Crystal record: TiV2As (I4/mcm)

The starting structure is that of Ti3Sb (I4/mcm), with the Ti on one of its sites replaced by V, and Sb replaced by As.

Method
VASP relaxed the atoms and the lattice in PBE, with PBE PAW potentials (Ti_pv, V_pv, As), a 520 eV cutoff, Gaussian smearing of 0.1 eV and 6×6×6 k-points along the computed cell's own vectors. The spins are collinear and spin–orbit coupling is left out, so no moment has an orbital part. An atom's moment is the part within a sphere round it, so the atoms' moments needn't add up to the cell's.

Computing times, on virtual CPUs of a shared server
Method | k-points | Work | Runs | Total CPU time
PBE (VASP) | 6×6×6 | 1 cell of 16 atoms, relaxed | 5 | 6.2 h
A total includes any relaxation, mostly from another method's geometry, and further runs for band edges, spin states, other properties or references, whose cells and meshes can differ.

The PBE formation energy is against the pure elements, each relaxed by the same method, and has no fitted corrections. In a test on known compounds, such values lay typically 0.05 eV per atom from measured enthalpies, and over 0.18 in one case of ten. It doesn't show whether the crystal is stable against other compounds.

Structure
The crystal is tetragonal (I4/mcm). Its 16-atom cell in extended XYZ format, in Å:
16
Lattice="-4.8166 4.8166 2.5267 4.8166 -4.8166 2.5267 4.8166 4.8166 -2.5267" pbc="T T T"
Ti 0 0 3.79
Ti 0 0 1.263
Ti 0 4.817 1.263
Ti 4.817 0 1.263
V 2.204 0.753 0
V 4.064 -2.612 2.527
V 0.753 7.429 0
V 2.612 5.569 0
V 4.064 2.612 0
V 2.612 4.064 2.527
V 0.753 2.204 2.527
V 2.204 -0.753 2.527
As 1.592 3.224 0
As -1.592 3.224 2.527
As 3.224 1.592 2.527
As 6.409 1.592 0

Spin moments in μB, in the same order of atoms:
PBE: 0.00 0.00 0.00 0.00 0.00 0.00 0.00 0.00 0.00 0.00 0.00 0.00 0.00 0.00 0.00 0.00

Results
Net spin moment of the 16-atom cell: PBE gives 0.00 μB
Formation energy: PBE gives −0.245 eV/atom
Volume: PBE gives 14.65 Å³ per atom

In PBE the state given has no atom with a moment of 0.1 μB or more, and no gap or one of under 0.1 eV. Its spins started with sizes of 2.5 μB on V. The crystal was first relaxed from a start with parallel spins, and two other patterns of signs were then tried at that geometry. Both ended with much the same moments as the first. An order that wasn't tried may lie lower. The relaxation kept the symmetry of the atoms and their starting spins. Any distortions of under 0.02 Å were then averaged out.